Relaxed structures: LaCl3

Films of LaCl3 with (0001) faces were cut to different thicknesses. Each has the bulk's composition, and bare surfaces. The in-plane lattice was held at the bulk's, and all atoms relaxed.

LaCl3 (P63/m), relaxed in r2SCAN (VASP):
{"group": "P6_3/m", "cell": {"a": 7.531, "c": 4.372}, "sites": [["Cl", "6h", 0.0861, 0.3892, 0.75], ["La", "2c", "1/3", "2/3", 0.25]]}

The (0001) surface of LaCl3 (P63/m), 4.4 Å film, relaxed in r2SCAN (VASP):
8
Lattice="7.5298 0 0 -3.7649 6.521 0 0 0 15.1862" pbc="T T F"
Cl 4.65 0 6.059
Cl 1.44 2.494 6.059
Cl -2.325 4.027 6.059
La 3.765 2.174 7.592
La 0 4.347 7.594
Cl 2.88 0 9.127
Cl -1.44 2.494 9.127
Cl 2.325 4.027 9.127

The (0001) surface of LaCl3 (P63/m), 6.6 Å film, relaxed in r2SCAN (VASP):
12
Lattice="7.5298 0 0 -3.7649 6.521 0 0 0 17.3723" pbc="T T F"
Cl 4.698 0.386 6.351
Cl 1.75 2.26 6.351
Cl 4.847 3.875 6.351
La 0 4.347 6.694
La 3.765 2.174 8.686
Cl -0.806 2.411 8.686
Cl 2.08 4.618 8.686
Cl -1.274 6.014 8.686
La 0 4.347 10.678
Cl 4.698 0.386 11.022
Cl 1.75 2.26 11.022
Cl 4.847 3.875 11.022

The (0001) surface of LaCl3 (P63/m), 8.7 Å film, relaxed in r2SCAN (VASP):
16
Lattice="7.5298 0 0 -3.7649 6.521 0 0 0 19.5585" pbc="T T F"
Cl 4.735 0.37 6.287
Cl 1.718 2.235 6.287
Cl 4.842 3.915 6.287
La 0 4.347 6.837
La 3.765 2.174 8.378
Cl -0.84 2.498 8.787
Cl 2.022 4.544 8.787
Cl -1.181 6 8.787
Cl 4.946 0.521 10.771
Cl 1.743 1.977 10.771
Cl 4.605 4.023 10.771
La 0 4.347 11.18
La 3.765 2.174 12.722
Cl -1.077 2.606 13.272
Cl 2.047 4.286 13.272
Cl -0.97 6.151 13.272

The (0001) surface of LaCl3 (P63/m), 8.7 Å film, relaxed in PBE (VASP):
16
Lattice="7.5925 0 0 -3.7963 6.5753 0 0 0 19.5585" pbc="T T F"
Cl 4.728 0.359 6.252
Cl 1.743 2.301 6.252
Cl 4.918 3.915 6.252
La 0 4.384 6.856
La 3.796 2.192 8.332
Cl -0.864 2.524 8.787
Cl 2.042 4.565 8.787
Cl -1.178 6.061 8.787
Cl 4.975 0.514 10.772
Cl 1.754 2.01 10.772
Cl 4.66 4.051 10.772
La 0 4.384 11.226
La 3.796 2.192 12.702
Cl -1.121 2.661 13.307
Cl 2.053 4.274 13.307
Cl -0.931 6.216 13.307
